Relaxed structures: Mg2Ga5

One point defect at a time was put into Mg2Ga5: Mg vacancy; Ga-on-Mg antisite; Ga vacancy (8-fold site). The perfect cell has 28 atoms. Its lattice was held, and the atoms relaxed.

A neutral Mg vacancy in Mg2Ga5 (I4/mmm), 28-atom cell, relaxed in r2SCAN:
{"group": "Amm2", "cell": {"a": 7.09, "b": 12.098, "c": 12.098}, "sites": [["Ga", "4c", 0.1895, 0, 0.9923], ["Ga", "4c", 0.2892, 0, 0.5007], ["Ga", "8f", 0.1781, 0.1465, 0.6559], ["Ga", "8f", 0.1828, 0.1509, 0.3486], ["Ga", "8f", 0.3184, 0.1453, 0.853], ["Ga", "8f", 0.3189, 0.1449, 0.145], ["Mg", "2a", 0, 0, 0.2003], ["Mg", "2b", 0.5, 0, 0.3005], ["Mg", "2b", 0.5, 0, 0.6999], ["Mg", "4d", 0, 0.205, 0.0009], ["Mg", "4e", 0.5, 0.2, 0.5007]]}

A neutral Mg vacancy in Mg2Ga5 (I4/mmm), 28-atom cell, relaxed in PBEsol:
{"group": "Amm2", "cell": {"a": 7.104, "b": 12.057, "c": 12.057}, "sites": [["Ga", "4c", 0.1888, 0, 0.9936], ["Ga", "4c", 0.2788, 0, 0.4997], ["Ga", "8f", 0.1783, 0.1467, 0.6573], ["Ga", "8f", 0.1835, 0.1525, 0.347], ["Ga", "8f", 0.3189, 0.1432, 0.8547], ["Ga", "8f", 0.3193, 0.1442, 0.1433], ["Mg", "2a", 0, 0, 0.2015], ["Mg", "2b", 0.5, 0, 0.3019], ["Mg", "2b", 0.5, 0, 0.6969], ["Mg", "4d", 0, 0.2062, 0.0014], ["Mg", "4e", 0.5, 0.1977, 0.5006]]}

A neutral Ga-on-Mg antisite in Mg2Ga5 (I4/mmm), 28-atom cell, relaxed in r2SCAN:
{"group": "Amm2", "cell": {"a": 7.09, "b": 12.098, "c": 12.098}, "sites": [["Ga", "2a", 0, 0, 0.8053], ["Ga", "4c", 0.2126, 0, 0.9966], ["Ga", "4c", 0.2939, 0, 0.4993], ["Ga", "8f", 0.1807, 0.1449, 0.6503], ["Ga", "8f", 0.1809, 0.1486, 0.351], ["Ga", "8f", 0.3176, 0.1507, 0.1493], ["Ga", "8f", 0.3181, 0.1508, 0.8502], ["Mg", "2a", 0, 0, 0.1975], ["Mg", "2b", 0.5, 0, 0.2981], ["Mg", "2b", 0.5, 0, 0.7007], ["Mg", "4d", 0, 0.2016, 0.0019], ["Mg", "4e", 0.5, 0.2004, 0.4999]]}

A neutral Ga-on-Mg antisite in Mg2Ga5 (I4/mmm), 28-atom cell, relaxed in PBEsol:
{"group": "Amm2", "cell": {"a": 7.104, "b": 12.057, "c": 12.057}, "sites": [["Ga", "2a", 0, 0, 0.8068], ["Ga", "4c", 0.2209, 0, 0.9976], ["Ga", "4c", 0.2908, 0, 0.499], ["Ga", "8f", 0.1799, 0.1443, 0.6498], ["Ga", "8f", 0.1805, 0.1483, 0.3514], ["Ga", "8f", 0.3175, 0.1513, 0.1497], ["Ga", "8f", 0.318, 0.1507, 0.8498], ["Mg", "2a", 0, 0, 0.1967], ["Mg", "2b", 0.5, 0, 0.2977], ["Mg", "2b", 0.5, 0, 0.7006], ["Mg", "4d", 0, 0.2001, 0.0013], ["Mg", "4e", 0.5, 0.2004, 0.4997]]}

A neutral Ga vacancy (8-fold site) in Mg2Ga5 (I4/mmm), 28-atom cell, relaxed in r2SCAN:
27
Lattice="0 0 7.0899 -8.5547 0 0 0 -8.5547 0" pbc="T T T"
Mg -6.873 -6.84 0.092
Mg -1.682 -6.84 0.092
Ga -4.277 -6.81 1.281
Ga -6.829 -4.275 1.297
Ga -1.726 -4.275 1.297
Ga -4.277 -1.752 1.266
Ga 0 -0.091 1.504
Ga -4.277 -4.294 2.113
Ga 0 -2.614 2.231
Ga -6.032 -8.534 2.253
Ga -2.522 -8.534 2.253
Mg -6.165 -5.981 3.457
Mg -2.39 -5.981 3.457
Mg -6.009 -2.527 3.545
Mg -2.546 -2.527 3.545
Ga -6.019 -8.513 4.838
Ga -2.536 -8.513 4.838
Ga 0 -2.61 4.835
Ga 0 -5.974 4.906
Ga -4.277 -4.306 4.925
Ga 0 0 5.644
Ga -4.277 -6.805 5.788
Ga -6.769 -4.273 5.825
Ga -1.786 -4.273 5.825
Ga -4.277 -1.712 5.763
Mg -6.831 -1.728 7.067
Mg -1.724 -1.728 7.067

A neutral Ga vacancy (8-fold site) in Mg2Ga5 (I4/mmm), 28-atom cell, relaxed in PBEsol:
27
Lattice="0 0 7.1043 -8.5255 0 0 0 -8.5255 0" pbc="T T T"
Mg -6.836 -1.697 0.005
Mg -1.689 -1.697 0.005
Mg -6.862 -6.823 0.067
Mg -1.664 -6.823 0.067
Ga -4.263 -6.755 1.258
Ga -6.937 -4.294 1.332
Ga -1.589 -4.294 1.332
Ga -4.263 -1.796 1.255
Ga 0 -8.483 1.62
Ga -4.263 -4.286 2.058
Ga -5.95 0 2.247
Ga -2.575 0 2.247
Ga 0 -2.483 2.272
Mg -6.128 -5.973 3.461
Mg -2.397 -5.973 3.461
Mg -5.983 -2.551 3.543
Mg -2.543 -2.551 3.543
Ga -5.975 -8.506 4.845
Ga -2.551 -8.506 4.845
Ga 0 -5.952 4.86
Ga -4.263 -4.305 4.943
Ga 0 -2.585 4.865
Ga 0 -8.513 5.591
Ga -4.263 -6.77 5.789
Ga -4.263 -1.762 5.781
Ga -6.749 -4.258 5.85
Ga -1.777 -4.258 5.85
